Computed properties of LiFeSnPbO6 (R3)

This crystal was built from LiFePb2O6 (R3) by replacing 50% of the Pb by Sn in an ordered pattern.

How was it computed?
We optimised the atoms and lattice with plane-wave r2SCAN in VASP, keeping the symmetry. For comparison we relaxed it with PBEsol (VASP).

Computing times, on virtual CPUs of a shared AMD EPYC server
Method | k-points | One run
r2SCAN (VASP) | 8×8×8 | 3.9 min on 16 CPUs
PBEsol (VASP) | 8×8×8 | 2.4 min on 6 CPUs
SCAN (VASP) | 8×8×8 | 7.6 min on 6 CPUs
HSE06 (VASP) | 4×4×4 | 31 min on 16 CPUs
One run is the wall time to compute the 10-atom cell from scratch, at fixed geometry with those k-points, plus any analysis of its bands, orbitals and charges, which differs between methods.

A machine-learned potential finds that this structure, once disturbed, distorts and gains at least 6 meV per atom. The density of states is a broadened average over interpolated bands, and can be 20% or more from the value at the Fermi level itself. The spins were started parallel, and another order may lie lower. A review of the runs doubts the band gap, spin moment per atom, density of states, volume per atom and formation energy from r2SCAN (VASP), SCAN (VASP) and HSE06 (VASP), as the run may have ended in a false, metastable or unconverged electronic or spin state. A review of the runs doubts the band gap, spin moment per atom and density of states from LDA+U (GPAW), as the result may owe much to the strain of another method's geometry.

What does the calculation predict?
Formation energy (eV/atom): r2SCAN gives −1.563, PBEsol gives −1.488
Spin moment per atom (μB): r2SCAN gives 0.13, PBEsol gives 0.15
Volume per atom (Å³): r2SCAN gives 11.53, PBEsol gives 11.47
Density of states within 0.4 eV of E_F (states/eV per atom): r2SCAN gives 0.23, PBEsol gives 0.39

It has no band gap in r2SCAN, and the states at the Fermi level are mainly Fe d and O p. LDA+U in the program GPAW disagrees on the spin moment per atom, giving 0.42 μB. MS-B86bl in the program VASP has no result, as its relaxation didn't settle in 14 steps. PBEsol+DMFT in the program w2dynamics has no result, as it moved more charge than its fixed density allows.

What is known of its stability?
At 0 K, the machine-learned potential SevenNet-0 finds no imaginary vibration in a supercell of 80 atoms.

Where are the atoms?
The crystal is trigonal (R3). Its primitive cell in JSON:
{"lattice_angstrom": [[2.6144, 1.5094, 4.8684], [-2.6144, 1.5094, 4.8684], [0.0, -3.0189, 4.8684]], "species": ["Li", "O", "O", "O", "O", "O", "O", "Fe", "Sn", "Pb"], "fractional": [[0.0115, 0.0115, 0.0115], [0.1007, 0.6854, 0.3897], [0.6854, 0.3897, 0.1007], [0.3897, 0.1007, 0.6854], [0.2169, 0.6062, 0.8032], [0.6062, 0.8032, 0.2169], [0.8032, 0.2169, 0.6062], [0.4725, 0.4725, 0.4725], [0.7844, 0.7844, 0.7844], [0.2671, 0.2671, 0.2671]]}